Relaxed structures: Si3N4

In Si3N4, one Si atom in 18 was replaced by Mn, Pt or Au. All runs used one cell of 42 atoms, in which the atoms and the lattice relaxed.

Si3N4 (P63/m), relaxed in HISS:
{"group": "P6_3/m", "cell": {"a": 7.561, "c": 2.89}, "sites": [["N", "2c", "1/3", "2/3", 0.25], ["N", "6h", 0.0314, 0.3304, 0.75], ["Si", "6h", 0.1754, 0.4061, 0.25]]}

Mn substituting for Si in Si3N4 (P63/m), 1 in 18, spin-polarized, relaxed in HSE06:
42
Lattice="7.6013 0.0101 0 -3.7919 6.584 0 0 0 8.784" pbc="T T T"
N 1.41 6.413 0.601
Si 2.429 1.158 0.726
Si 5.398 1.534 0.708
N 1.018 2.168 0.732
N 3.804 2.208 0.733
Si 3.595 3.921 0.71
N -2.433 4.637 0.725
N 2.416 0.213 2.196
N 6.226 1.934 2.196
Si 0.209 2.645 2.196
N -0.054 4.351 2.196
N 2.816 4.416 2.196
Si -1.615 5.076 2.196
Mn 1.375 5.489 2.196
Si 2.429 1.158 3.666
Si 5.398 1.534 3.684
N 1.018 2.168 3.66
N 3.804 2.208 3.659
Si 3.595 3.921 3.682
N -2.433 4.637 3.667
N 1.41 6.413 3.791
N 2.392 0.212 5.126
N 6.233 2.002 5.133
Si 0.221 2.677 5.127
N 0.006 4.389 5.133
N 2.787 4.393 5.138
Si -1.583 5.07 5.128
Si 1.39 5.423 5.159
Si 2.428 1.155 6.588
Si 5.408 1.516 6.588
N 1.025 2.176 6.588
N 3.815 2.188 6.588
Si 3.606 3.904 6.588
N -2.422 4.626 6.588
N 1.437 6.377 6.588
N 6.233 2.002 8.043
Si 0.221 2.677 8.049
N 0.006 4.389 8.043
N 2.787 4.393 8.038
Si -1.583 5.07 8.048
Si 1.39 5.423 8.017
N 2.392 0.212 8.05

Mn substituting for Si in Si3N4 (P63/m), 1 in 18, spin-polarized, relaxed in PBEsol:
42
Lattice="7.6206 0.0045 0 -3.8064 6.6391 0 0 0 8.7707" pbc="T T T"
N 1.421 6.492 0.637
Si 2.439 1.152 0.725
Si 5.415 1.562 0.712
N 1.032 2.183 0.728
N 3.81 2.213 0.724
Si 3.586 3.93 0.716
N -2.45 4.658 0.724
N 2.407 0.196 2.193
N 6.245 1.976 2.193
Si 0.222 2.657 2.193
N -0.05 4.374 2.193
N 2.796 4.393 2.193
Si -1.632 5.107 2.193
Mn 1.348 5.502 2.193
Si 2.439 1.152 3.66
Si 5.415 1.562 3.673
N 1.032 2.183 3.657
N 3.81 2.213 3.661
Si 3.586 3.93 3.669
N -2.45 4.658 3.661
N 1.421 6.492 3.749
N 2.396 0.199 5.12
N 6.256 2.033 5.126
Si 0.233 2.713 5.119
N 0.007 4.436 5.114
N 2.78 4.429 5.125
Si -1.596 5.104 5.12
Si 1.392 5.485 5.133
Si 2.437 1.157 6.578
Si 5.424 1.54 6.578
N 1.041 2.203 6.578
N 3.82 2.206 6.578
Si 3.598 3.929 6.578
N -2.438 4.652 6.578
N 1.434 6.444 6.578
N 2.396 0.199 8.036
N 6.256 2.033 8.03
Si 0.233 2.713 8.037
N 0.007 4.436 8.042
N 2.78 4.429 8.031
Si -1.596 5.104 8.036
Si 1.392 5.485 8.023

Mn substituting for Si in Si3N4 (P63/m), 1 in 18, spin-polarized, relaxed in r2SCAN:
42
Lattice="7.6093 0.0106 0 -3.7954 6.5901 0 0 0 8.7922" pbc="T T T"
N 1.411 6.422 0.597
Si 2.431 1.161 0.727
Si 5.402 1.535 0.709
N 1.018 2.169 0.733
N 3.808 2.211 0.733
Si 3.6 3.927 0.712
N -2.435 4.643 0.726
N 2.424 0.214 2.198
N 6.232 1.933 2.198
Si 0.208 2.648 2.198
N -0.057 4.351 2.198
N 2.82 4.416 2.198
Si -1.614 5.082 2.198
Mn 1.374 5.502 2.198
Si 2.431 1.161 3.669
Si 5.402 1.535 3.687
N 1.018 2.169 3.663
N 3.808 2.211 3.664
Si 3.6 3.927 3.684
N -2.435 4.643 3.671
N 1.411 6.422 3.799
N 2.396 0.214 5.131
N 6.238 2.003 5.138
Si 0.219 2.678 5.132
N 0.006 4.393 5.137
N 2.792 4.396 5.143
Si -1.584 5.077 5.133
Si 1.393 5.425 5.163
Si 2.43 1.158 6.594
Si 5.413 1.514 6.594
N 1.025 2.178 6.594
N 3.82 2.191 6.594
Si 3.613 3.909 6.594
N -2.422 4.631 6.594
N 1.438 6.379 6.594
N 2.792 4.396 8.046
Si 1.393 5.425 8.025
N 2.396 0.214 8.058
N 6.238 2.003 8.05
Si 0.219 2.678 8.057
N 0.006 4.393 8.051
Si -1.584 5.077 8.056

Mn substituting for Si in Si3N4 (P63/m), 1 in 18, spin-polarized, relaxed in r2SCAN+rVV10:
42
Lattice="7.5996 0.0113 0 -3.79 6.5817 0 0 0 8.7851" pbc="T T T"
N 1.409 6.416 0.596
Si 2.431 1.157 0.726
Si 5.397 1.537 0.709
N 1.02 2.165 0.732
N 3.804 2.21 0.733
Si 3.591 3.923 0.712
N -2.434 4.636 0.725
N 2.425 0.211 2.196
N 6.226 1.933 2.196
Si 0.212 2.645 2.196
N -0.056 4.346 2.196
N 2.812 4.412 2.196
Si -1.613 5.073 2.196
Mn 1.369 5.501 2.196
Si 2.431 1.157 3.666
Si 5.397 1.537 3.684
N 1.02 2.165 3.661
N 3.804 2.21 3.66
Si 3.591 3.923 3.681
N -2.434 4.636 3.667
N 1.409 6.416 3.796
N 2.395 0.212 5.126
N 6.232 2.003 5.134
Si 0.222 2.675 5.127
N 0.005 4.387 5.132
N 2.786 4.39 5.139
Si -1.583 5.069 5.128
Si 1.39 5.42 5.159
Si 2.429 1.154 6.589
Si 5.408 1.514 6.589
N 1.026 2.175 6.589
N 3.815 2.188 6.589
Si 3.605 3.904 6.589
N -2.421 4.624 6.589
N 1.436 6.373 6.589
N 6.232 2.003 8.044
N 0.005 4.387 8.045
N 2.786 4.39 8.039
Si -1.583 5.069 8.049
Si 1.39 5.42 8.019
N 2.395 0.212 8.051
Si 0.222 2.675 8.05

Mn substituting for Si in Si3N4 (P63/m), 1 in 18, spin-polarized, relaxed in HISS:
42
Lattice="7.5618 0.0095 0 -3.7727 6.552 0 0 0 8.7448" pbc="T T T"
N 1.403 6.379 0.597
Si 2.415 1.154 0.723
Si 5.368 1.523 0.704
N 1.01 2.158 0.728
N 3.784 2.198 0.729
Si 3.578 3.902 0.707
N -2.418 4.615 0.722
N 2.404 0.214 2.186
N 6.19 1.923 2.186
Si 0.206 2.63 2.186
N -0.053 4.331 2.186
N 2.801 4.393 2.186
Si -1.607 5.055 2.186
Mn 1.368 5.461 2.186
Si 2.415 1.154 3.65
N 1.01 2.158 3.644
N 3.784 2.198 3.643
Si 5.368 1.523 3.668
Si 3.578 3.902 3.665
N -2.418 4.615 3.65
N 1.403 6.379 3.775
N 2.379 0.213 5.103
N 6.198 1.99 5.11
Si 0.217 2.664 5.105
N 0.005 4.368 5.111
N 2.775 4.37 5.115
Si -1.574 5.048 5.105
Si 1.384 5.395 5.136
Si 2.413 1.151 6.559
Si 5.379 1.506 6.559
N 1.017 2.166 6.559
N 3.795 2.177 6.559
Si 3.589 3.884 6.559
N -2.407 4.604 6.559
N 1.429 6.343 6.559
N 2.379 0.213 8.014
N 6.198 1.99 8.007
Si 0.217 2.664 8.012
N 0.005 4.368 8.007
N 2.775 4.37 8.002
Si -1.574 5.048 8.012
Si 1.384 5.395 7.981

Pt substituting for Si in Si3N4 (P63/m), 1 in 18, relaxed in HSE06:
42
Lattice="7.5723 0.1351 0 -3.6691 6.6025 0 0 0 8.7364" pbc="T T T"
N 1.717 6.61 0.591
Si 2.542 1.198 0.703
Si 5.46 1.679 0.696
N 1.08 2.132 0.732
N 3.849 2.311 0.733
Si 3.542 4.028 0.737
N -2.468 4.72 0.707
N 2.655 0.133 2.184
N 6.246 2.024 2.184
Si 0.251 2.527 2.184
N -0.193 4.172 2.184
N 2.684 4.414 2.184
Si -1.671 5.046 2.184
Pt 1.01 5.594 2.184
N 1.08 2.132 3.637
N 3.849 2.311 3.635
Si 3.542 4.028 3.631
Si 2.542 1.198 3.666
Si 5.46 1.679 3.672
N -2.468 4.72 3.662
N 1.717 6.61 3.777
N 2.45 0.247 5.107
N 6.278 2.212 5.116
Si 0.303 2.75 5.093
N 2.796 4.435 5.122
N 0.089 4.486 5.058
Si -1.528 5.129 5.096
Si 1.488 5.561 5.109
Si 2.498 1.219 6.552
Si 5.472 1.649 6.552
N 1.096 2.245 6.552
N 3.867 2.276 6.552
Si 3.646 3.994 6.552
N -2.374 4.684 6.552
N 1.581 6.515 6.552
N 2.45 0.247 7.998
N 6.278 2.212 7.989
Si 0.303 2.75 8.012
N 2.796 4.435 7.982
N 0.089 4.486 8.046
Si -1.528 5.129 8.008
Si 1.488 5.561 7.996

Pt substituting for Si in Si3N4 (P63/m), 1 in 18, relaxed in PBEsol:
42
Lattice="7.5949 0.1348 0 -3.6807 6.6241 0 0 0 8.7566" pbc="T T T"
N 1.744 6.639 0.595
Si 2.555 1.196 0.704
Si 5.481 1.694 0.698
N 1.089 2.134 0.731
N 3.861 2.319 0.737
Si 3.539 4.039 0.741
N -2.485 4.732 0.707
N 2.662 0.129 2.189
N 6.269 2.046 2.189
Si 0.265 2.538 2.189
N -0.193 4.19 2.189
N 2.669 4.416 2.189
Si -1.683 5.059 2.189
Pt 1.005 5.621 2.189
N 1.089 2.134 3.647
N 3.861 2.319 3.641
Si 3.539 4.039 3.638
Si 2.555 1.196 3.675
Si 5.481 1.694 3.68
N -2.485 4.732 3.671
N 1.744 6.639 3.783
N 2.464 0.239 5.118
N 6.299 2.233 5.129
Si 0.313 2.761 5.106
N 2.788 4.44 5.135
N 0.088 4.501 5.069
Si -1.538 5.137 5.108
Si 1.487 5.585 5.115
Si 2.512 1.215 6.567
Si 5.492 1.659 6.567
N 1.106 2.245 6.567
N 3.88 2.281 6.567
Si 3.646 4.001 6.567
N -2.392 4.698 6.567
N 1.588 6.541 6.567
N 2.464 0.239 8.017
N 6.299 2.233 8.006
Si 0.313 2.761 8.029
N 2.788 4.44 8
Si -1.538 5.137 8.027
Si 1.487 5.585 8.02
N 0.088 4.501 8.066

Pt substituting for Si in Si3N4 (P63/m), 1 in 18, relaxed in r2SCAN:
42
Lattice="7.5815 0.1305 0 -3.6779 6.6155 0 0 0 8.7479" pbc="T T T"
N 1.735 6.621 0.582
Si 2.534 1.202 0.703
Si 5.464 1.676 0.696
N 1.074 2.14 0.732
N 3.851 2.307 0.733
Si 3.55 4.027 0.735
N -2.471 4.728 0.706
N 2.635 0.142 2.187
N 6.248 2.023 2.187
Si 0.244 2.531 2.187
N -0.206 4.176 2.187
N 2.695 4.402 2.187
Si -1.679 5.062 2.187
Pt 1.016 5.597 2.187
N 1.074 2.14 3.642
N 3.851 2.307 3.641
Si 3.55 4.027 3.639
Si 2.534 1.202 3.67
Si 5.464 1.676 3.678
N -2.471 4.728 3.668
N 1.735 6.621 3.792
N 2.447 0.25 5.113
N 6.28 2.216 5.123
Si 0.297 2.757 5.101
N 2.8 4.434 5.13
N 0.088 4.497 5.065
Si -1.532 5.143 5.104
Si 1.496 5.566 5.116
Si 2.494 1.223 6.561
Si 5.476 1.646 6.561
N 1.092 2.251 6.561
N 3.87 2.275 6.561
Si 3.652 3.995 6.561
N -2.377 4.694 6.561
N 1.586 6.522 6.561
N 2.447 0.25 8.008
N 6.28 2.216 7.998
Si 0.297 2.757 8.021
N 2.8 4.434 7.992
Si -1.532 5.143 8.018
Si 1.496 5.566 8.006
N 0.088 4.497 8.057

Pt substituting for Si in Si3N4 (P63/m), 1 in 18, relaxed in r2SCAN+rVV10:
42
Lattice="7.5707 0.133 0 -3.6703 6.6053 0 0 0 8.7391" pbc="T T T"
N 1.741 6.612 0.584
Si 2.534 1.2 0.703
Si 5.461 1.677 0.696
N 1.077 2.137 0.731
N 3.848 2.305 0.733
Si 3.541 4.023 0.735
N -2.472 4.723 0.705
N 2.636 0.14 2.185
N 6.242 2.025 2.185
Si 0.248 2.53 2.185
N -0.206 4.172 2.185
N 2.683 4.394 2.185
Si -1.679 5.055 2.185
Pt 1.012 5.593 2.185
N 1.077 2.137 3.639
N 3.848 2.305 3.636
Si 3.541 4.023 3.634
Si 2.534 1.2 3.666
Si 5.461 1.677 3.674
N -2.472 4.723 3.664
N 1.741 6.612 3.786
N 2.447 0.249 5.108
N 6.273 2.219 5.118
Si 0.301 2.754 5.095
N 2.792 4.424 5.125
N 0.088 4.492 5.059
Si -1.531 5.134 5.098
Si 1.494 5.56 5.11
Si 2.493 1.22 6.554
Si 5.472 1.647 6.554
N 1.094 2.247 6.554
N 3.867 2.272 6.554
Si 3.645 3.988 6.554
N -2.376 4.687 6.554
N 1.588 6.515 6.554
N 2.447 0.249 8.001
N 6.273 2.219 7.99
Si 0.301 2.754 8.014
N 2.792 4.424 7.984
Si -1.531 5.134 8.01
Si 1.494 5.56 7.999
N 0.088 4.492 8.05

Pt substituting for Si in Si3N4 (P63/m), 1 in 18, relaxed in HISS:
42
Lattice="7.5357 0.136 0 -3.65 6.5675 0 0 0 8.6972" pbc="T T T"
N 1.694 6.573 0.591
Si 2.529 1.194 0.7
Si 5.433 1.668 0.693
N 1.075 2.122 0.729
N 3.83 2.3 0.73
Si 3.53 4.01 0.734
N -2.451 4.694 0.704
N 2.647 0.132 2.174
N 6.215 2.009 2.174
Si 0.247 2.512 2.174
N -0.192 4.148 2.174
N 2.679 4.399 2.174
Si -1.659 5.018 2.174
Pt 1.007 5.561 2.174
Si 2.529 1.194 3.649
N 1.075 2.122 3.619
N 3.83 2.3 3.619
Si 3.53 4.01 3.615
N -2.451 4.694 3.645
Si 5.433 1.668 3.655
N 1.694 6.573 3.758
N 0.091 4.463 5.035
N 2.437 0.25 5.084
N 6.248 2.196 5.092
Si 0.3 2.735 5.07
N 2.789 4.417 5.099
Si -1.519 5.106 5.074
Si 1.484 5.531 5.088
Si 2.484 1.217 6.523
Si 5.445 1.641 6.523
N 1.09 2.237 6.523
N 3.849 2.266 6.523
Si 3.633 3.975 6.523
N -2.356 4.658 6.523
N 1.572 6.481 6.523
N 2.789 4.417 7.946
N 2.437 0.25 7.962
N 6.248 2.196 7.954
Si 0.3 2.735 7.976
N 0.091 4.463 8.01
Si -1.519 5.106 7.972
Si 1.484 5.531 7.958

Au substituting for Si in Si3N4 (P63/m), 1 in 18, spin-polarized, relaxed in HSE06:
42
Lattice="7.5678 0.1431 0 -3.6587 6.5976 0 0 0 8.7814" pbc="T T T"
N 1.702 6.626 0.507
Si 2.549 1.204 0.699
Si 5.465 1.681 0.687
N 1.085 2.131 0.737
N 3.854 2.323 0.742
Si 3.552 4.037 0.726
N -2.468 4.736 0.711
N 2.671 0.136 2.195
N 6.249 1.992 2.195
Si 0.25 2.522 2.195
N -0.213 4.146 2.195
N 2.702 4.412 2.195
Si -1.661 5.039 2.195
Au 1.058 5.615 2.195
N 3.854 2.323 3.649
Si 2.549 1.204 3.691
Si 5.465 1.681 3.703
N 1.085 2.131 3.653
Si 3.552 4.037 3.665
N -2.468 4.736 3.68
N 1.702 6.626 3.884
N 2.447 0.254 5.135
N 6.277 2.227 5.147
Si 0.307 2.748 5.119
N 0.089 4.481 5.088
Si -1.525 5.131 5.125
N 2.796 4.427 5.153
Si 1.483 5.553 5.156
Si 2.499 1.222 6.586
Si 5.477 1.644 6.586
N 1.098 2.246 6.586
N 3.872 2.275 6.586
Si 3.651 3.992 6.586
N -2.373 4.691 6.586
N 1.584 6.507 6.586
N 2.447 0.254 8.037
N 6.277 2.227 8.025
N 2.796 4.427 8.019
Si -1.525 5.131 8.047
Si 1.483 5.553 8.016
Si 0.307 2.748 8.053
N 0.089 4.481 8.084

Au substituting for Si in Si3N4 (P63/m), 1 in 18, spin-polarized, relaxed in r2SCAN:
42
Lattice="7.5793 0.1321 0 -3.6742 6.6159 0 0 0 8.7921" pbc="T T T"
N 1.717 6.637 0.501
Si 2.535 1.206 0.702
Si 5.47 1.673 0.686
N 1.076 2.142 0.737
N 3.856 2.312 0.738
Si 3.56 4.029 0.722
N -2.474 4.746 0.709
N 2.634 0.147 2.198
N 6.25 1.989 2.198
Si 0.242 2.532 2.198
N -0.232 4.154 2.198
N 2.713 4.378 2.198
Si -1.673 5.062 2.198
Au 1.07 5.616 2.198
Si 2.535 1.206 3.694
Si 5.47 1.673 3.71
N 1.076 2.142 3.66
N 3.856 2.312 3.658
Si 3.56 4.029 3.674
N -2.474 4.746 3.687
N 1.717 6.637 3.895
N 2.443 0.255 5.141
Si 0.298 2.759 5.127
N 0.085 4.495 5.095
Si -1.531 5.147 5.132
N 6.278 2.23 5.154
N 2.799 4.426 5.16
Si 1.49 5.559 5.162
Si 2.492 1.224 6.594
Si 5.48 1.639 6.594
N 1.092 2.253 6.594
N 3.873 2.271 6.594
Si 3.655 3.992 6.594
N -2.379 4.702 6.594
N 1.586 6.516 6.594
N 2.443 0.255 8.047
N 6.278 2.23 8.034
N 2.799 4.426 8.028
Si 1.49 5.559 8.027
Si 0.298 2.759 8.061
N 0.085 4.495 8.093
Si -1.531 5.147 8.056

Au substituting for Si in Si3N4 (P63/m), 1 in 18, spin-polarized, relaxed in r2SCAN+rVV10:
42
Lattice="7.5682 0.1361 0 -3.6652 6.6045 0 0 0 8.7831" pbc="T T T"
N 1.726 6.628 0.503
Si 2.537 1.204 0.701
Si 5.466 1.675 0.686
N 1.079 2.139 0.736
N 3.854 2.312 0.739
Si 3.552 4.026 0.723
N -2.475 4.742 0.709
N 2.638 0.146 2.196
N 6.246 1.99 2.196
Si 0.246 2.529 2.196
N -0.233 4.148 2.196
N 2.702 4.374 2.196
Si -1.674 5.054 2.196
Au 1.063 5.611 2.196
Si 2.537 1.204 3.691
Si 5.466 1.675 3.705
N 1.079 2.139 3.656
N 3.854 2.312 3.653
Si 3.552 4.026 3.669
N -2.475 4.742 3.683
N 1.726 6.628 3.889
N 2.444 0.254 5.135
N 6.272 2.233 5.149
Si 0.302 2.756 5.121
N 0.086 4.49 5.088
Si -1.53 5.138 5.126
N 2.791 4.415 5.155
Si 1.488 5.553 5.156
Si 2.493 1.222 6.587
Si 5.476 1.641 6.587
N 1.094 2.249 6.587
N 3.871 2.269 6.587
Si 3.649 3.986 6.587
N -2.378 4.696 6.587
N 1.589 6.508 6.587
N 2.444 0.254 8.039
N 6.272 2.233 8.026
N 2.791 4.415 8.019
Si -1.53 5.138 8.048
Si 1.488 5.553 8.019
Si 0.302 2.756 8.054
N 0.086 4.49 8.086

Au substituting for Si in Si3N4 (P63/m), 1 in 18, spin-polarized, relaxed in HISS:
42
Lattice="7.5306 0.1451 0 -3.6383 6.5609 0 0 0 8.7398" pbc="T T T"
N 1.677 6.589 0.508
Si 2.538 1.199 0.697
Si 5.437 1.672 0.685
N 1.081 2.12 0.735
N 3.835 2.314 0.739
Si 3.537 4.02 0.723
N -2.45 4.708 0.709
N 2.671 0.132 2.185
N 6.218 1.98 2.185
Si 0.247 2.507 2.185
N -0.207 4.123 2.185
N 2.694 4.41 2.185
Si -1.647 5.009 2.185
Au 1.05 5.582 2.185
N 1.081 2.12 3.635
N 3.835 2.314 3.631
Si 3.537 4.02 3.647
Si 2.538 1.199 3.673
Si 5.437 1.672 3.685
N -2.45 4.708 3.661
N 1.677 6.589 3.862
N 2.436 0.256 5.11
N 6.248 2.209 5.121
Si 0.304 2.731 5.094
N 2.789 4.409 5.129
N 0.09 4.456 5.065
Si -1.515 5.105 5.1
Si 1.478 5.521 5.133
Si 2.487 1.218 6.555
Si 5.45 1.636 6.555
N 1.093 2.237 6.555
N 3.854 2.266 6.555
Si 3.637 3.974 6.555
N -2.355 4.663 6.555
N 1.576 6.471 6.555
N 2.436 0.256 7.999
N 6.248 2.209 7.988
Si 0.304 2.731 8.016
N 2.789 4.409 7.981
N 0.09 4.456 8.045
Si -1.515 5.105 8.01
Si 1.478 5.521 7.977
